Relaxed structures: Pb2Zr2N3Cl3

In Pb2Zr2N3Cl3, every Cl atom was replaced by F, Br or I. Each began in the structure of Pb2Zr2N3Cl3, and the atoms and the lattice relaxed within its symmetry.

Pb2Zr2N3Br3 (Pmmm), held on the lattice of Pb2Zr2N3Cl3, relaxed in PBE:
{"group": "Pmmm", "cell": {"a": 4.039, "b": 4.608, "c": 11.349}, "sites": [["Br", "1e", 0, 0.5, 0], ["Br", "2q", 0, 0, 0.2057], ["N", "1g", 0, 0.5, 0.5], ["N", "2t", 0.5, 0.5, 0.2876], ["Pb", "1b", 0.5, 0, 0], ["Pb", "1d", 0.5, 0, 0.5], ["Zr", "2r", 0, 0.5, 0.325]]}
